Computed properties of TiNbRu3Al (Amm2)

The starting structure is that of NbRu (Pm-3m), with 1/3 of the Nb replaced by Ti and 1/3 of the Nb replaced by Al in one ordered arrangement.

Method
The DFT code relaxed the cell in r2SCAN, with the DFT code's soft PAW datasets, plane waves to 500 eV, Gaussian smearing of 0.1 eV. A copy was also relaxed with the hybrid HSE06.

Computing times, on virtual CPUs of a shared Intel Xeon server
Method | k-points | One run
r2SCAN | 13×10×10 | 2.3 min on 2 CPUs
r2SCAN+SOC | 13×10×10 | 7.3 min on 2 CPUs
HSE06 | 11×8×8 | 91 s on 8 CPUs
HSE12s | 11×8×8 | 1.8 min on 8 CPUs
One run is the wall time to compute the 6-atom cell from scratch, at fixed geometry with those k-points, plus any analysis of its bands, orbitals and charges, which differs between methods.

The plasma energy is the unscreened one, from the bands' slopes on the Fermi surface, which was sampled on a fine grid of its own, and not on the k-mesh. It is not the plasmon's energy, which is shifted by transitions between bands. Among metals that have been measured, Drude fits to optical data mostly come within 10% of such values for simple and noble metals. They are up to about 40% lower for transition metals and their compounds, and lower still for strongly correlated ones. The mean over directions is a root mean square. The product ρλ of resistivity and mean free path follows from the Fermi surface alone, which was sampled on a fine grid of its own, and not on the k-mesh. It assumes one mean free path λ for all electrons, and gives neither ρ nor λ by itself. The smaller it is, the less resistivity a thin film's or wire's surfaces add. As a guide to real films it is rough: among metals that have been measured, fits to resistivity against thickness match it for some, and are larger for most, at times tenfold. The mean over directions is a harmonic one. HSE06 tends to make a metal's bands too wide and its moments too large, so a GGA is often nearer to measurement.

Properties
Property | Method and value
Formation energy (eV/atom) | r2SCAN gives −0.730, HSE06 gives −0.897
Volume per atom (Å³) | r2SCAN gives 14.53, HSE06 gives 14.36
Drude plasma energy (mean over directions), in eV | r2SCAN gives 3.05
Resistivity times mean free path, ρλ (mean over directions), in 10⁻¹⁶ Ω m² | r2SCAN gives 30.4

It has no band gap in r2SCAN. It has none in HSE06 or HSE12s either.

Stability
At 0 K, PBEsol in a DFT program finds no imaginary vibration in a supercell of 216 atoms.

Structure
data_TiNbRu3Al
_symmetry_space_group_name_H-M 'Amm2'
_symmetry_Int_Tables_number 38
_cell_length_a 3.099
_cell_length_b 4.327
_cell_length_c 13.001
_cell_angle_alpha 90
_cell_angle_beta 90
_cell_angle_gamma 90
loop_
_atom_site_label
_atom_site_fract_x
_atom_site_fract_y
_atom_site_fract_z
Al1 0 0 0.6682
Ti1 0 0 0.3277
Nb1 0 0 0.0037
Ru1 0.5 0 0.8338
Ru2 0.5 0 0.1678
Ru3 0.5 0 0.4988